Crystal record: TaNb2W5 (Amm2)

This crystal was built from TaNb2W5 (I4/mmm) by rearranging the Nb and Ta atoms into a pattern of space group Amm2.

Structure relaxed by r2SCAN in the program VASP. Relaxed separately: the machine-learned potential PET-MAD-S 1.6.

Computing times, on virtual CPUs of a shared AMD EPYC server
Method | k-points | One run
r2SCAN (VASP) | 5×5×5 | not given
r2SCAN (GPAW) | 5×5×5 | 25 min on 8 CPUs
TASK (VASP) | 5×5×5 | not given
PET-MAD-S 1.6 | n/a | under 1 s on 1 CPU
One run is the wall time to compute the 16-atom cell from scratch, at fixed geometry with those k-points, plus any analysis of its bands, orbitals and charges, which differs between methods.

The density of states is a broadened average over interpolated bands, and can be 20% or more from the value at the Fermi level itself. The k-mesh alone can make changes of about 3% in the density of states, so its trend here is hardly resolved.

Orthorhombic, Amm2 (No. 38), with a = 6.426 Å, b = 6.419 Å, c = 12.863 Å
Nb 2b (1/2, 0, 0.2507), 2a (0, 0, 0.7501), 2a (0, 0, 0.2499), 2a (0, 0, 0.9999)
Ta 2b (1/2, 0, 0.7492), 2b (1/2, 0, 0.5004)
W 2b (1/2, 0, 0.9995), 2a (0, 0, 0.5001), 8f (0.250, 0.250, 0.3764), 8f (0.250, 0.249, 0.1236)

Property | Method and value
Formation energy (eV/atom) | r2SCAN gives −0.072, PET-MAD-S 1.6 gives −0.046
Volume per atom (Å³) | r2SCAN gives 16.58, PET-MAD-S 1.6 gives 16.69
Bulk modulus (GPa) | PET-MAD-S 1.6 gives 188
Density of states within 0.4 eV of E_F (states/eV per atom) | r2SCAN gives 0.52

It has no band gap in r2SCAN.

At 0 K, PET-MAD-S 1.6 finds no imaginary vibration in a supercell of 64 atoms. In r2SCAN another ordering, of space group Cmmm, lies 3 meV/atom lower.